Relaxed structures: Ti2NbVN4

Biaxial strain was applied to Ti2NbVN4 in the (001) plane. Positive strain is tensile. Indices refer to the conventional cell of the ordered crystal (Pmmm). On the tetragonal axes of the simpler crystal in which V and Nb aren't told apart, (001) is of the type {100}. The atoms and the rest of the lattice relaxed, so that the only stress is the imposed one.

Ti2NbVN4 (Pmmm), -1% biaxial strain in the (001) plane, relaxed in r2SCAN (VASP):
{"group": "Pmmm", "cell": {"a": 2.971, "b": 4.226, "c": 6.067}, "sites": [["N", "1b", 0.5, 0, 0], ["N", "1d", 0.5, 0, 0.5], ["N", "2r", 0, 0.5, 0.2376], ["Nb", "1h", 0.5, 0.5, 0.5], ["Ti", "2q", 0, 0, 0.24], ["V", "1f", 0.5, 0.5, 0]]}

Ti2NbVN4 (Pmmm), -1% biaxial strain in the (001) plane, relaxed in PBEsol (VASP):
{"group": "Pmmm", "cell": {"a": 2.95, "b": 4.193, "c": 6.016}, "sites": [["N", "1b", 0.5, 0, 0], ["N", "1d", 0.5, 0, 0.5], ["N", "2r", 0, 0.5, 0.237], ["Nb", "1h", 0.5, 0.5, 0.5], ["Ti", "2q", 0, 0, 0.2412], ["V", "1f", 0.5, 0.5, 0]]}

Ti2NbVN4 (Pmmm), -2% biaxial strain in the (001) plane, relaxed in r2SCAN (VASP):
{"group": "Pmmm", "cell": {"a": 2.941, "b": 4.184, "c": 6.119}, "sites": [["N", "1b", 0.5, 0, 0], ["N", "1d", 0.5, 0, 0.5], ["N", "2r", 0, 0.5, 0.237], ["Nb", "1h", 0.5, 0.5, 0.5], ["Ti", "2q", 0, 0, 0.2394], ["V", "1f", 0.5, 0.5, 0]]}

Ti2NbVN4 (Pmmm), -2% biaxial strain in the (001) plane, relaxed in PBEsol (VASP):
{"group": "Pmmm", "cell": {"a": 2.92, "b": 4.151, "c": 6.069}, "sites": [["N", "1b", 0.5, 0, 0], ["N", "1d", 0.5, 0, 0.5], ["N", "2r", 0, 0.5, 0.2366], ["Nb", "1h", 0.5, 0.5, 0.5], ["Ti", "2q", 0, 0, 0.2405], ["V", "1f", 0.5, 0.5, 0]]}

Ti2NbVN4 (Pmmm), -3% biaxial strain in the (001) plane, relaxed in r2SCAN (VASP):
{"group": "Pmmm", "cell": {"a": 2.911, "b": 4.141, "c": 6.176}, "sites": [["N", "1b", 0.5, 0, 0], ["N", "1d", 0.5, 0, 0.5], ["N", "2r", 0, 0.5, 0.2366], ["Nb", "1h", 0.5, 0.5, 0.5], ["Ti", "2q", 0, 0, 0.2387], ["V", "1f", 0.5, 0.5, 0]]}

Ti2NbVN4 (Pmmm), -3% biaxial strain in the (001) plane, relaxed in PBEsol (VASP):
{"group": "Pmmm", "cell": {"a": 2.891, "b": 4.109, "c": 6.123}, "sites": [["N", "1b", 0.5, 0, 0], ["N", "1d", 0.5, 0, 0.5], ["N", "2r", 0, 0.5, 0.2363], ["Nb", "1h", 0.5, 0.5, 0.5], ["Ti", "2q", 0, 0, 0.2399], ["V", "1f", 0.5, 0.5, 0]]}

Ti2NbVN4 (Pmmm), -3% biaxial strain in the (001) plane, other dimensions held, relaxed in r2SCAN (VASP):
{"group": "Pmmm", "cell": {"a": 2.911, "b": 4.141, "c": 6.021}, "sites": [["N", "1b", 0.5, 0, 0], ["N", "1d", 0.5, 0, 0.5], ["N", "2r", 0, 0.5, 0.2364], ["Nb", "1h", 0.5, 0.5, 0.5], ["Ti", "2q", 0, 0, 0.2406], ["V", "1f", 0.5, 0.5, 0]]}

Ti2NbVN4 (Pmmm), -3% biaxial strain in the (001) plane, other dimensions held, relaxed in PBEsol (VASP):
{"group": "Pmmm", "cell": {"a": 2.891, "b": 4.109, "c": 5.971}, "sites": [["N", "1b", 0.5, 0, 0], ["N", "1d", 0.5, 0, 0.5], ["N", "2r", 0, 0.5, 0.236], ["Nb", "1h", 0.5, 0.5, 0.5], ["Ti", "2q", 0, 0, 0.2416], ["V", "1f", 0.5, 0.5, 0]]}
